Relaxed structures: SrMoO4

In SrMoO4, every O atom was replaced by S or Se. Each began in the structure of SrMoO4, and the atoms and the lattice relaxed within its symmetry.

SrMoO4 (I41/amd), relaxed in LAK (VASP):
{"group": "I4_1/amd", "origin": 2, "cell": {"a": 7.692, "c": 6.879}, "sites": [["Mo", "4a", 0, 0.25, 0.875], ["O", "16h", 0, 0.0685, 0.7151], ["Sr", "4b", 0, 0.25, 0.375]]}

SrMoO4 (I41/amd), relaxed in optB88-vdW (SIESTA):
{"group": "I4_1/amd", "origin": 2, "cell": {"a": 7.668, "c": 6.847}, "sites": [["Mo", "4a", 0, 0.25, 0.875], ["O", "16h", 0, 0.0673, 0.7126], ["Sr", "4b", 0, 0.25, 0.375]]}

SrMoS4 (I41/amd), relaxed in PBEsol (VASP):
{"group": "I4_1/amd", "origin": 2, "cell": {"a": 9.457, "c": 7.541}, "sites": [["Mo", "4b", 0, 0.25, 0.375], ["S", "16h", 0, 0.0647, 0.2035], ["Sr", "4a", 0, 0.25, 0.875]]}

SrMoS4 (I41/amd), relaxed in r2SCAN (VASP):
{"group": "I4_1/amd", "origin": 2, "cell": {"a": 9.548, "c": 7.681}, "sites": [["Mo", "4b", 0, 0.25, 0.375], ["S", "16h", 0, 0.0663, 0.2059], ["Sr", "4a", 0, 0.25, 0.875]]}

SrMoS4 (I41/amd), relaxed in LAK (VASP):
{"group": "I4_1/amd", "origin": 2, "cell": {"a": 9.552, "c": 7.776}, "sites": [["Mo", "4b", 0, 0.25, 0.375], ["S", "16h", 0, 0.0662, 0.2059], ["Sr", "4a", 0, 0.25, 0.875]]}

SrMoS4 (I41/amd), relaxed in optB88-vdW (SIESTA):
{"group": "I4_1/amd", "origin": 2, "cell": {"a": 9.43, "c": 7.67}, "sites": [["Mo", "4b", 0, 0.25, 0.375], ["S", "16h", 0, 0.0625, 0.2042], ["Sr", "4a", 0, 0.25, 0.875]]}

SrMoSe4 (I41/amd), relaxed in PBEsol (VASP):
{"group": "I4_1/amd", "origin": 2, "cell": {"a": 9.917, "c": 7.791}, "sites": [["Mo", "4b", 0, 0.25, 0.375], ["Se", "16h", 0, 0.0619, 0.2011], ["Sr", "4a", 0, 0.25, 0.875]]}

SrMoSe4 (I41/amd), relaxed in r2SCAN (VASP):
{"group": "I4_1/amd", "origin": 2, "cell": {"a": 10.018, "c": 7.95}, "sites": [["Mo", "4b", 0, 0.25, 0.375], ["Se", "16h", 0, 0.064, 0.2036], ["Sr", "4a", 0, 0.25, 0.875]]}

SrMoSe4 (I41/amd), relaxed in LAK (VASP):
{"group": "I4_1/amd", "origin": 2, "cell": {"a": 10.077, "c": 8.062}, "sites": [["Mo", "4b", 0, 0.25, 0.375], ["Se", "16h", 0, 0.0645, 0.2032], ["Sr", "4a", 0, 0.25, 0.875]]}

SrMoSe4 (I41/amd), relaxed in optB88-vdW (SIESTA):
{"group": "I4_1/amd", "origin": 2, "cell": {"a": 9.899, "c": 7.965}, "sites": [["Mo", "4b", 0, 0.25, 0.375], ["Se", "16h", 0, 0.0602, 0.2025], ["Sr", "4a", 0, 0.25, 0.875]]}
